Crystal record: CsKNO8Cl (I-4m2)

CsKNO8Cl was modelled from Cs2NO8I (I-4m2; itself made from CsSeO4 by substitution) by replacing 50% of the Cs by K in an ordered pattern, then replacing I by Cl.

VASP relaxed the cell in PBE, with PBE PAW potentials (N, O, Cl, K_sv, Cs_sv), a 520 eV cutoff, Gaussian smearing of 0.1 eV. A copy was also relaxed with the machine-learned potential SevenNet-0.

Computing times, on virtual CPUs of a shared server
Method | k-points | One run
PBE (VASP) | 6×6×6 | 4.7 min on 1 CPU
SevenNet-0 | n/a | under 1 s on 1 CPU
One run is the wall time to compute the 12-atom cell from scratch, at fixed geometry with those k-points, plus any analysis of its bands, orbitals and charges, which differs between methods.

A machine-learned potential finds that this structure, once disturbed, distorts and gains at least 12 meV per atom. The density of states is a broadened average over interpolated bands, and can be 20% or more from the value at the Fermi level itself. The orbitals' densities at the program's own Fermi level add up to more than the PBE density of states. Two such values in three are over 10% too low, and some by half. The k-mesh alone can make changes of about 3% in the density of states, so its trend here is hardly resolved. A review of the runs doubts the density of states, as the average over energy may be far from the value at the Fermi level itself, and can even change the other way.

Property | Method and value
Formation energy (eV/atom) | PBE gives −0.412, SevenNet-0 gives −0.506
Volume per atom (Å³) | PBE gives 17.56, SevenNet-0 gives 17.03
Density of states within 0.4 eV of E_F (states/eV per atom) | PBE gives 0.64

It has no band gap in PBE, and the states at the Fermi level are mainly O p. Local-orbital LDA in the program CP2K disagrees on the volume per atom, giving 14.87 Å³.

At 0 K, SevenNet-0 finds it unstable against strain.

The crystal is tetragonal (I-4m2). Its primitive cell in POSCAR format:
CsKNO8Cl
1.0
-3.8324 0 -3.8324
3.8324 0 -3.8324
-3.8324 -7.1731 0
N O Cl K Cs
1 8 1 1 1
Direct
0.25 0.25 0.5
0.5097 0.1959 0.3918
0.0985 0.1959 0.3918
0.5585 0.6623 0.8829
0.5585 0.2206 0.8829
0.2206 0.5585 0.1171
0.6623 0.5585 0.1171
0.1959 0.0985 0.6082
0.1959 0.5097 0.6082
0.5 0.5 0
0.75 0.75 0.5
0 0 0